Relaxed structures: RbBaP

In RbBaP, every P atom was replaced by As or Sb. Each began in the structure of RbBaP, and the atoms and the lattice relaxed within its symmetry.

RbBaP (F-43m), relaxed in r2SCAN (VASP):
{"group": "F-43m", "cell": {"a": 7.786}, "sites": [["Ba", "4b", 0, 0, 0.5], ["P", "4c", 0.25, 0.25, 0.25], ["Rb", "4a", 0, 0, 0]]}

RbBaP (F-43m), relaxed in PBEsol (Quantum ESPRESSO):
{"group": "F-43m", "cell": {"a": 7.673}, "sites": [["Ba", "4b", 0, 0, 0.5], ["P", "4c", 0.25, 0.25, 0.25], ["Rb", "4a", 0, 0, 0]]}

RbBaP (F-43m), relaxed in LDA (GPAW):
{"group": "F-43m", "cell": {"a": 7.585}, "sites": [["Ba", "4b", 0, 0, 0.5], ["P", "4c", 0.25, 0.25, 0.25], ["Rb", "4a", 0, 0, 0]]}

RbBaAs (F-43m), relaxed in PBEsol (Quantum ESPRESSO):
{"group": "F-43m", "cell": {"a": 7.851}, "sites": [["As", "4c", 0.25, 0.25, 0.25], ["Ba", "4b", 0, 0, 0.5], ["Rb", "4a", 0, 0, 0]]}

RbBaAs (F-43m), relaxed in LDA (GPAW):
{"group": "F-43m", "cell": {"a": 7.75}, "sites": [["As", "4c", 0.25, 0.25, 0.25], ["Ba", "4b", 0, 0, 0.5], ["Rb", "4a", 0, 0, 0]]}

RbBaSb (F-43m), relaxed in PBEsol (Quantum ESPRESSO):
{"group": "F-43m", "cell": {"a": 8.277}, "sites": [["Ba", "4b", 0, 0, 0.5], ["Rb", "4a", 0, 0, 0], ["Sb", "4c", 0.25, 0.25, 0.25]]}

RbBaSb (F-43m), relaxed in LDA (GPAW):
{"group": "F-43m", "cell": {"a": 8.166}, "sites": [["Ba", "4b", 0, 0, 0.5], ["Rb", "4a", 0, 0, 0], ["Sb", "4c", 0.25, 0.25, 0.25]]}

RbBaAs (F-43m), held on the lattice of RbBaP, relaxed in r2SCAN (VASP):
{"group": "F-43m", "cell": {"a": 7.786}, "sites": [["As", "4c", 0.25, 0.25, 0.25], ["Ba", "4b", 0, 0, 0.5], ["Rb", "4a", 0, 0, 0]]}

RbBaAs (F-43m), held on the lattice of RbBaP, relaxed in PBEsol (Quantum ESPRESSO):
{"group": "F-43m", "cell": {"a": 7.673}, "sites": [["As", "4c", 0.25, 0.25, 0.25], ["Ba", "4b", 0, 0, 0.5], ["Rb", "4a", 0, 0, 0]]}

RbBaAs (F-43m), held on the lattice of RbBaP, relaxed in LDA (GPAW):
{"group": "F-43m", "cell": {"a": 7.585}, "sites": [["As", "4c", 0.25, 0.25, 0.25], ["Ba", "4b", 0, 0, 0.5], ["Rb", "4a", 0, 0, 0]]}
